Relaxed structures: Zn8S5Se3

The amount of Cu in Zn8S5Se3 was varied, by putting it in place of one Zn atom (site 8 of 8) in cells of 48 and 16 atoms. In each cell the atoms and the lattice relaxed.

Zn8S5Se3 (P3m1), relaxed in LDA (CP2K):
{"group": "P3m1", "cell": {"a": 3.823, "c": 25.081}, "sites": [["S", "1b", "1/3", "2/3", 0.3439], ["S", "1b", "1/3", "2/3", 0.5965], ["S", "1b", "1/3", "2/3", 0.8386], ["S", "1c", "2/3", "1/3", 0.2231], ["S", "1c", "2/3", "1/3", 0.7177], ["Se", "1a", 0, 0, 0.4694], ["Se", "1a", 0, 0, 0.9641], ["Se", "1b", "1/3", "2/3", 0.0956], ["Zn", "1a", 0, 0, 0.3728], ["Zn", "1a", 0, 0, 0.8675], ["Zn", "1b", "1/3", "2/3", 0.2521], ["Zn", "1b", "1/3", "2/3", 0.5051], ["Zn", "1b", "1/3", "2/3", 0.7467], ["Zn", "1b", "1/3", "2/3", 0.9997], ["Zn", "1c", "2/3", "1/3", 0.1315], ["Zn", "1c", "2/3", "1/3", 0.6257]]}

Cu substituting for Zn (site 8 of 8) in Zn8S5Se3 (P3m1), 12.5% Cu, relaxed in r2SCAN (VASP) (doubtful):
16
Lattice="1.9268 -3.3374 0 1.9268 3.3374 0 0 0 25.4183" pbc="T T T"
Se 1.927 1.112 2.436
Zn 1.927 -1.112 3.357
S 1.927 -1.112 5.687
Zn 1.927 1.112 6.442
S 1.927 1.112 8.775
Zn 0 0 9.539
Se 0 0 11.991
Cu 1.927 1.112 12.825
S 1.927 1.112 15.108
Zn 1.927 -1.112 15.851
S 1.927 -1.112 18.21
Zn 1.927 1.112 18.945
S 1.927 1.112 21.294
Zn 0 0 22.036
Se 0 0 24.502
Zn 1.927 1.112 25.412

Cu substituting for Zn (site 8 of 8) in Zn8S5Se3 (P3m1), 12.5% Cu, relaxed in PBEsol (VASP):
16
Lattice="1.9152 -3.3172 0 1.9152 3.3172 0 0 0 25.2982" pbc="T T T"
Se 1.915 1.106 2.423
Zn 1.915 -1.106 3.352
S 1.915 -1.106 5.665
Zn 1.915 1.106 6.421
S 1.915 1.106 8.738
Zn 0 0 9.501
Se 0 0 11.939
Cu 1.915 1.106 12.771
S 1.915 1.106 15.03
Zn 1.915 -1.106 15.77
S 1.915 -1.106 18.118
Zn 1.915 1.106 18.85
S 1.915 1.106 21.187
Zn 0 0 21.923
Se 0 0 24.378
Zn 1.915 1.106 25.295

Cu substituting for Zn (site 8 of 8) in Zn8S5Se3 (P3m1), 12.5% Cu, relaxed in LDA (CP2K):
16
Lattice="1.8972 -3.286 0 1.8972 3.286 0 0 0 25.0758" pbc="T T T"
Se 1.897 1.095 2.399
Zn 1.897 -1.095 3.322
S 1.897 -1.095 5.614
Zn 1.897 1.095 6.364
S 1.897 1.095 8.658
Zn 0 0 9.415
Se 0 0 11.829
Cu 1.897 1.095 12.666
S 1.897 1.095 14.903
Zn 1.897 -1.095 15.636
S 1.897 -1.095 17.962
Zn 1.897 1.095 18.687
S 1.897 1.095 21
Zn 0 0 21.729
Se 0 0 24.16
Zn 1.897 1.095 25.071
